Crystal record: CoPtNi2N (P4/mmm)

This crystal was built from MnPtNi2N (P4/mmm) by replacing Mn by Co.

Method
We optimised the atoms and lattice with plane-wave PBEsol in our DFT code, keeping the symmetry. For comparison we relaxed it with the machine-learned potential MACE-MPA-0 and LDA (VASP).

Computing times, on virtual CPUs of a shared AMD EPYC server
Method | k-points | One run
PBEsol (our DFT code) | 9×9×5 | 64 s on 1 CPU
LDA (VASP) | 9×9×5 | not given
r2SCAN (our DFT code) | 9×9×5 | 94 s on 1 CPU
r2SCAN-L (VASP) | 9×9×5 | not given
M06-SX (VASP) | 5×5×3 | not given
MACE-MPA-0 | n/a | under 1 s on 1 CPU
PBEsol+DMFT (w2dynamics) | 16×16×16 | not given
One run is the wall time to compute the 10-atom cell from scratch, at fixed geometry with those k-points, plus any analysis of its bands, orbitals and charges, which differs between methods. DMFT's k-points and times are for primitive cells, which can have fewer atoms, and one run covers its bands and all the iterations of its loop.

The density of states is a broadened average over interpolated bands, and can be 20% or more from the value at the Fermi level itself. Bulk CoPtNi2N was computed with one antiparallel order, which can lower its symmetry. At its relaxed geometry under PBEsol, the parallel order ends about 70 meV per magnetic atom lower, so the moment, gap and stability given are not the ground state's.

Structure
The crystal is tetragonal (P4/mmm). Its 10-atom cell in POSCAR format:
CoPtNi2N
1.0
3.7886 0 0
0 3.7886 0
0 0 7.3459
N Co Ni Pt
2 2 4 2
Direct
0 0 0.25
0 0 0.75
0 0 0
0 0 0.5
0 0.5 0.25
0.5 0 0.25
0 0.5 0.75
0.5 0 0.75
0.5 0.5 0
0.5 0.5 0.5

Properties
Property | PBEsol | MACE-MPA-0 | LDA
Formation energy (eV/atom) | −0.032 | −0.017 | n/a
Volume per atom (Å³) | 10.54 | 10.86 | 10.27
Bulk modulus (GPa) | 256 | 215 | n/a
Density of states within 0.4 eV of E_F (states/eV per atom) | 1.41 | n/a | 1.44
Shear modulus (GPa) | 86 | 80 | n/a
Debye temperature from elasticity (K) | 406 | 393 | n/a

It has no band gap in PBEsol, and the states at the Fermi level are mainly Ni d and Co d. The hybrid HSE06 in our DFT code has no result, as its electronic state failed the program's own checks. Dynamical mean-field theory (PBEsol+DMFT in w2dynamics; U = 8.1 eV and J = 0.88 eV on Co d; U = 8.9 eV and J = 0.93 eV on Ni d; a static U of 6 eV on N p) describes the paramagnet at 600 K. Such results depend on U and J, and some true Mott insulators stay metals. The paramagnet is a Fermi liquid. It has a mass enhancement of 2.1 and unscreened d moments of up to 0.9 μB.

Stability
At 0 K, PBEsol finds no imaginary vibration at the zone centre.